Relaxed structures: NbMoGe4

One point defect at a time was put into NbMoGe4: Nb vacancy; Mo vacancy; Nb interstitial. The perfect cell has 24 atoms. Its lattice was held, and the atoms relaxed.

A neutral Nb vacancy in NbMoGe4 (Pmc21), 24-atom cell, relaxed in PBEsol (GPAW):
23
Lattice="-6.8732 0 0 3.4366 0 6.3929 0 8.7621 0" pbc="T T T"
Ge -5.155 1.035 0.401
Ge -1.718 1.015 0.437
Ge -5.155 6.235 0.85
Ge -1.718 6.182 0.888
Nb -5.155 3.686 1.572
Mo -3.421 8.061 1.588
Mo -0.016 8.061 1.588
Nb -1.718 3.65 1.679
Ge -3.451 1.761 2.364
Ge 0.014 1.761 2.364
Ge -3.471 5.454 2.788
Ge 0.034 5.454 2.788
Ge 1.718 8.004 3.486
Ge -1.718 7.747 3.616
Ge -1.718 2.497 4.093
Ge 1.718 2.632 4.089
Mo -3.472 0.655 4.82
Mo 0.035 0.655 4.82
Nb -1.718 5.086 4.775
Ge -3.494 6.914 5.502
Ge 0.057 6.914 5.502
Ge -3.472 3.311 5.954
Ge 0.035 3.311 5.954

A neutral Mo vacancy in NbMoGe4 (Pmc21), 24-atom cell, relaxed in PBEsol (GPAW):
23
Lattice="-6.8732 0 0 3.4366 0 6.3929 0 8.7621 0" pbc="T T T"
Ge -5.194 0.952 0.396
Ge -1.679 0.952 0.396
Ge -5.205 6.311 0.925
Ge -1.668 6.311 0.925
Nb -5.188 3.699 1.583
Nb -1.685 3.699 1.583
Mo -3.437 8.087 1.618
Ge 0 1.692 2.338
Ge -3.437 1.786 2.325
Ge -3.437 5.437 2.726
Ge 0 5.238 2.837
Ge -1.73 7.774 3.613
Ge 1.73 7.774 3.613
Ge -1.704 2.547 4.047
Ge 1.704 2.547 4.047
Mo -3.437 0.714 4.766
Mo 0 0.7 4.804
Nb -1.732 5.1 4.81
Nb 1.732 5.1 4.81
Ge -3.437 7.029 5.533
Ge 0 7 5.565
Ge -3.437 3.305 5.909
Ge 0 3.296 5.946

A neutral Nb interstitial in NbMoGe4 (Pmc21), 24-atom cell, relaxed in PBEsol (GPAW):
25
Lattice="-6.8732 0 0 3.4366 0 6.3929 0 8.7621 0" pbc="T T T"
Ge -5.178 0.968 0.379
Ge -1.695 0.968 0.379
Ge -5.225 6.256 0.851
Ge -1.648 6.256 0.851
Mo -3.437 8.058 1.532
Nb -5.181 3.721 1.633
Nb -1.692 3.721 1.633
Mo 0 8.084 1.611
Ge -3.437 1.648 2.173
Ge 0 1.76 2.251
Ge -3.437 5.83 2.686
Ge 0 5.509 2.789
Ge -1.712 7.776 3.588
Ge 1.712 7.776 3.588
Nb -3.437 3.584 3.68
Ge -1.434 2.373 4.171
Ge 1.434 2.373 4.171
Mo 0 0.565 4.848
Mo -3.437 0.732 4.784
Nb -1.691 5.107 4.84
Nb 1.691 5.107 4.84
Ge -3.437 7.029 5.516
Ge 0 6.942 5.555
Ge 0 3.478 6.076
Ge -3.437 3.226 6.175
